Computed properties of Co2RuNiCu3 (Amm2)

This crystal was derived from Co3NiCu3 (I4mm; itself made from Cu by substitution) by replacing 33.3% of the Co by Ru in an ordered pattern.

How was it computed?
The DFT code relaxed the cell in PBEsol, with the DFT code's soft PAW datasets, plane waves to 420 eV, Gaussian smearing of 0.1 eV. A copy was also relaxed with the machine-learned potential SevenNet-0 and r2SCAN.

Computing times, on virtual CPUs of a shared AMD EPYC server
Method | k-points | One run
PBEsol | 9×8×8 | 2.4 min on 6 CPUs
r2SCAN | 9×8×8 | 1.9 min on 6 CPUs
SevenNet-0 | n/a | under 1 s on 1 CPU
PBEsol+DMFT (w2dynamics) | 10×10×10 | not given
One run is the wall time to compute the 14-atom cell from scratch, at fixed geometry with those k-points, plus any analysis of its bands, orbitals and charges, which differs between methods. DMFT's k-points and times are for primitive cells, which can have fewer atoms, and one run covers its bands and all the iterations of its loop.

Bulk Co2RuNiCu3 was computed with parallel spins. At its relaxed geometry under PBEsol, one antiparallel start ends within 15 meV per magnetic atom, so the true order is left open.

Where are the atoms?
The crystal is orthorhombic (Amm2). Its primitive cell in POSCAR format:
Co2RuNiCu3
1.0
-2.5053 2.5053 0
-2.5078 -2.5078 0
1.2539 1.2539 12.456
Ru Co Ni Cu
2 4 2 6
Direct
0 0.4231 0.8462
0 0.1464 0.2929
0.5 0.9227 0.8453
0.5 0.3583 0.7165
0 0.8581 0.7162
0.5 0.6467 0.2935
0.5 0.2158 0.4316
0 0.7159 0.4318
0 0.9989 0.9977
0.5 0.4988 0.9975
0 0.2866 0.5733
0.5 0.7866 0.5733
0.5 0.0711 0.1422
0 0.5711 0.1422

What does the calculation predict?
Property | PBEsol | SevenNet-0 | r2SCAN
Formation energy (eV/atom) | 0.150 | 0.111 | n/a
Spin moment per atom (μB) | 0.21 | n/a | 0.85
Volume per atom (Å³) | 11.18 | 11.79 | n/a
Bulk modulus (GPa) | n/a | 149 | n/a

It has no band gap in PBEsol, and the states at the Fermi level are mainly Co d and Ru d. Dynamical mean-field theory (PBEsol+DMFT in w2dynamics; U = 7.3 eV and J = 0.88 eV on Co d; U = 8.5 eV and J = 0.93 eV on Ni d; U = 4.7 eV and J = 0.62 eV on Ru d) describes the paramagnet at 600 K. Such results depend on U and J. The paramagnet is a Fermi liquid. It has a mass enhancement of 1.6 and unscreened d moments of up to 0.7 μB.

What is known of its stability?
At 0 K, SevenNet-0 finds no imaginary vibration in a supercell of 56 atoms. In PBEsol it is unstable against its elements.